Magnetic moments of Ba2InMnO5 (Ima2)

The starting structure is that of Ba2InGaO5 (Ima2), with In replaced by Mn, and Ga replaced by In.

VASP relaxed the atoms and the lattice in PBE+U, with PBE PAW potentials (O, Mn_pv, In_d, Ba_sv_GW), a 520 eV cutoff, Gaussian smearing of 0.05 eV, U = 3.9 eV on Mn d and 4×4×4 k-points along the computed cell's own vectors. r2SCAN was run once at that geometry, with no U, from the same starting spins. The spins are collinear and spin–orbit coupling is left out, so no moment has an orbital part. An atom's moment is the part within a sphere round it, so the atoms' moments needn't add up to the cell's. In a test, such moments on V to Ni lay typically 0.2 to 0.4 μB from measured ordered moments. In a test, a search of spin orders like the one below ended with antiparallel spins for three in four known antiferromagnets, and with parallel ones for seven in eight ferromagnets.

Computing times, on virtual CPUs of a shared Intel Xeon server
Method | k-points | Work | Runs | Total CPU time
PBE+U (VASP) | 4×4×4 | 1 cell of 18 atoms, relaxed | 4 | 2.3 h
r2SCAN (VASP) | 4×4×4 | 1 cell of 18 atoms, fixed geometry | 1 | 64 min
A total includes any relaxation, mostly from another method's geometry, and further runs for band edges, spin states, other properties or references, whose cells and meshes can differ.

The atoms moved far, or the cell changed much in shape, as it relaxed. So its bonds may not be those of the starting structure. In a metal, r2SCAN tends to overstate moments. The PBE+U formation energy is against the pure elements, each relaxed by the same method but with no U on Mn. It includes the fitted corrections of Wang et al. (2021) that the Materials Project uses: −0.687 eV for each O and −1.668 eV for each Mn. In a test on known compounds, such values lay typically 0.05 eV per atom from measured enthalpies, and over 0.18 in one case of ten. It doesn't show whether the crystal is stable against other compounds.

The crystal is orthorhombic (Ima2). Its 18-atom cell in JSON:
{"lattice_angstrom": [[0.0, 0.0, 5.6284], [0.0, 5.6706, 0.0], [-9.0582, 2.8353, 2.8142]], "species": ["O", "O", "O", "O", "O", "O", "O", "O", "O", "O", "Mn", "Mn", "In", "In", "Ba", "Ba", "Ba", "Ba"], "fractional": [[0.7192, 0.7504, 0.9959], [0.7151, 0.2496, 0.0041], [0.2151, 0.2463, 0.0041], [0.2192, 0.7537, 0.9959], [0.3149, 0.3831, 0.277], [0.5919, 0.6169, 0.723], [0.0919, 0.1602, 0.723], [0.8149, 0.8398, 0.277], [0.1325, 0.8378, 0.5], [0.6325, 0.1622, 0.5], [0.4652, 0.5, 0.0], [0.9652, 0.0, 0.0], [0.2549, 0.1939, 0.5], [0.7549, 0.8061, 0.5], [0.857, 0.3961, 0.2197], [0.0767, 0.6039, 0.7803], [0.5767, 0.1158, 0.7803], [0.357, 0.8842, 0.2197]]}

Spin moments in μB, in the same order of atoms:
PBE+U: −0.04 −0.04 −0.04 −0.04 0.01 0.01 0.01 0.01 0.01 0.01 3.94 3.94 0.02 0.02 0.00 0.00 0.00 0.00
r2SCAN: 0.01 0.01 0.01 0.01 0.02 0.02 0.02 0.02 0.01 0.01 3.76 3.76 0.02 0.02 0.00 0.00 0.00 0.00

Property | Method and value
Net spin moment of the 18-atom cell | PBE+U gives 8.10 μB, r2SCAN gives 7.99 μB
Formation energy | PBE+U gives −2.466 eV/atom
Volume | PBE+U gives 16.06 Å³ per atom

In PBE+U the state given has parallel spins, and no gap or one of under 0.1 eV. Its spins started with sizes of 5 μB on Mn. The crystal was first relaxed from a start with parallel spins, and one other pattern of signs was then tried at that geometry. The first state is the one given. The other had antiparallel spins that cancel, and lay 11 meV per atom of Mn above it. An order that wasn't tried may lie lower. The relaxation kept the symmetry of the atoms and their starting spins. Any distortions of under 0.02 Å were then averaged out.